Crystal record: Cs2Li4MoO6 (P-3m1)

Cs2Li4MoO6 was modelled from K2Li4UO6 (P-3m1) by replacing K by Cs, then replacing U by Mo.

The DFT code relaxed the cell in HSE06, with the DFT code's soft PAW datasets, plane waves to 420 eV, Gaussian smearing of 0.1 eV, and energies, forces and stresses corrected to twice the k-points along each axis by r2SCAN's change. That geometry also served for LDA+U (the DFT code; an effective U of 3 eV on Mo d and 4 eV on U f (orthogonalised atomic orbitals)). A copy was also relaxed with r2SCAN.

Computing times, on virtual CPUs of a shared AMD EPYC server
Method | k-points | One run
HSE06 | 4×4×4 | 87 s on 2 CPUs
r2SCAN | 6×6×6 | 38 s on 1 CPU
LDA+U | 6×6×6 | 13 s on 1 CPU
r2SCAN (second run) | 6×6×6 | 23 s on 1 CPU
One run is the wall time to compute the 13-atom cell from scratch, at fixed geometry with those k-points, plus any analysis of its bands, orbitals and charges, which differs between methods. Semilocal runs correct the energies, forces and stresses of HSE06 for a coarse k-mesh, and a single run's time leaves them out.

A machine-learned potential finds that this structure, once disturbed, distorts and gains at least 36 meV per atom.

Band gap (eV): HSE06 gives 3.82, r2SCAN gives 2.74, LDA+U gives 2.47
Formation energy (eV/atom): HSE06 gives −1.781, r2SCAN gives −1.949
Volume per atom (Å³): HSE06 gives 13.15, r2SCAN gives 13.19
Harmonic-mean electron mass (m_e): r2SCAN gives 1.404, LDA+U gives 1.198
Harmonic-mean hole mass (m_e): r2SCAN gives 2.10, LDA+U gives 1.87

In HSE06 the gap is direct.

At 0 K, PBEsol in a DFT program finds it unstable against strain.

data_Cs2Li4MoO6
_symmetry_space_group_name_H-M 'P-3m1'
_symmetry_Int_Tables_number 164
_cell_length_a 5.927
_cell_length_b 5.927
_cell_length_c 5.619
_cell_angle_alpha 90
_cell_angle_beta 90
_cell_angle_gamma 120
loop_
_atom_site_label
_atom_site_fract_x
_atom_site_fract_y
_atom_site_fract_z
Li1 0 0 0.5
Li2 0 0.5 0
O1 0.1538 0.3075 0.1925
Cs1 0.6667 0.3333 0.4226
Mo1 0 0 0